Crystal record: InPbClI2 (Cmcm)

The starting structure is a calculated one from the Alexandria database (agm005002824).

Method
We optimised the atoms and lattice with plane-wave r2SCAN+rVV10 in our DFT code, keeping the symmetry. We then ran G0W0@r2SCAN (VASP) on the result. For comparison we relaxed it with rVV10 (our DFT code).

Computing times, on virtual CPUs of a shared AMD EPYC server
Method | k-points | One run
r2SCAN+rVV10 (our DFT code) | 6×6×2 | 44 s on 2 CPUs
r2SCAN+rVV10 (VASP) | 6×6×2 | not given
rVV10 (our DFT code) | 6×6×2 | 52 s on 1 CPU
r2SCAN+rVV10 (our DFT code, second run) | 6×6×2 | 45 s on 1 CPU
N12-SX (VASP) | 3×3×1 | not given
HSE06 (VASP) | 3×3×1 | not given
G0W0@r2SCAN (VASP) | 4×4×2 | not given
One run is the wall time to compute the 10-atom cell from scratch, at fixed geometry with those k-points, plus any analysis of its bands, orbitals and charges, which differs between methods.

The G0W0@r2SCAN k-mesh misses a band edge, which was reached by a step of 0.15 eV along the r2SCAN+rVV10 bands. Spin-orbit coupling is left out of the properties listed below, though the crystal holds I and Pb. The formation energy's elemental references include the I2 molecule.

Structure
The crystal is orthorhombic (Cmcm). Its primitive cell in extended XYZ format, in Å:
10
Lattice="2.2935 -7.4476 0 2.2935 7.4476 0 0 0 10.7635" pbc="T T T"
Cl 2.293 6.316 2.691
Cl 2.293 -6.316 8.073
In 2.293 -3.272 2.691
In 2.293 3.272 8.073
I 2.293 -2.148 6.038
I 2.293 2.148 4.725
I 2.293 2.148 0.656
I 2.293 -2.148 10.107
Pb 0 0 0
Pb 0 0 5.382

Properties
Property | Method and value
Band gap (eV) | r2SCAN+rVV10 gives 2.37, G0W0@r2SCAN gives 3.05, rVV10 gives 2.02
Formation energy (eV/atom) | r2SCAN+rVV10 gives −1.003, rVV10 gives −1.020
Volume per atom (Å³) | r2SCAN+rVV10 gives 36.77, rVV10 gives 37.76
Bulk modulus (GPa) | rVV10 gives 23
Harmonic-mean electron mass (m_e) | r2SCAN+rVV10 gives 0.415
Harmonic-mean hole mass (m_e) | r2SCAN+rVV10 gives 0.65, rVV10 gives 0.60

In r2SCAN+rVV10 the gap is indirect; the valence edge is mainly I p and In s; the conduction edge is mainly Pb p and In p.

Stability
At 0 K, rVV10 finds no imaginary vibration at the zone centre.